Relaxed structures: Mg2Ge

In Mg2Ge, a fraction x of the Mg atoms was replaced by Ba. Every composition used one cell of 12 atoms with 8 of these sites, and the atoms and the lattice relaxed.

Ba3Mg5Ge4 (P-43m), unstable to distortion according to a learned potential, relaxed in PBEsol (VASP):
{"group": "P-43m", "cell": {"a": 7.045}, "sites": [["Ba", "3d", 0, 0, 0.5], ["Ge", "4e", 0.2685, 0.2685, 0.2685], ["Mg", "1a", 0, 0, 0], ["Mg", "1b", 0.5, 0.5, 0.5], ["Mg", "3c", 0, 0.5, 0.5]]}

Ba3Mg5Ge4 (P-43m), unstable to distortion according to a learned potential, relaxed in LDA (GPAW):
{"group": "P-43m", "cell": {"a": 6.979}, "sites": [["Ba", "3d", 0, 0, 0.5], ["Ge", "4e", 0.2697, 0.2697, 0.2697], ["Mg", "1a", 0, 0, 0], ["Mg", "1b", 0.5, 0.5, 0.5], ["Mg", "3c", 0, 0.5, 0.5]]}

BaMgGe (F-43m), relaxed in r2SCAN (VASP):
{"group": "F-43m", "cell": {"a": 7.326}, "sites": [["Ba", "4c", 0.25, 0.25, 0.25], ["Ge", "4a", 0, 0, 0], ["Mg", "4d", 0.25, 0.25, 0.75]]}

BaMgGe (F-43m), relaxed in PBEsol (VASP):
{"group": "F-43m", "cell": {"a": 7.233}, "sites": [["Ba", "4c", 0.25, 0.25, 0.25], ["Ge", "4a", 0, 0, 0], ["Mg", "4d", 0.25, 0.25, 0.75]]}

BaMgGe (F-43m), relaxed in LDA (GPAW):
{"group": "F-43m", "cell": {"a": 7.168}, "sites": [["Ba", "4c", 0.25, 0.25, 0.25], ["Ge", "4a", 0, 0, 0], ["Mg", "4d", 0.25, 0.25, 0.75]]}

Ba3MgGe2 (Pn-3m), unstable to distortion according to a learned potential, relaxed in PBEsol (VASP):
{"group": "Pn-3m", "origin": 2, "cell": {"a": 7.646}, "sites": [["Ba", "6d", 0.25, 0.25, 0.75], ["Ge", "4c", 0, 0, 0.5], ["Mg", "2a", 0.25, 0.25, 0.25]]}

Ba3MgGe2 (Pn-3m), unstable to distortion according to a learned potential, relaxed in LDA (GPAW):
{"group": "Pn-3m", "origin": 2, "cell": {"a": 7.577}, "sites": [["Ba", "6d", 0.25, 0.25, 0.75], ["Ge", "4c", 0, 0, 0.5], ["Mg", "2a", 0.25, 0.25, 0.25]]}

Ba2Ge (Fm-3m), relaxed in LDA (GPAW):
{"group": "Fm-3m", "cell": {"a": 7.786}, "sites": [["Ba", "8c", 0.25, 0.25, 0.25], ["Ge", "4a", 0, 0, 0]]}
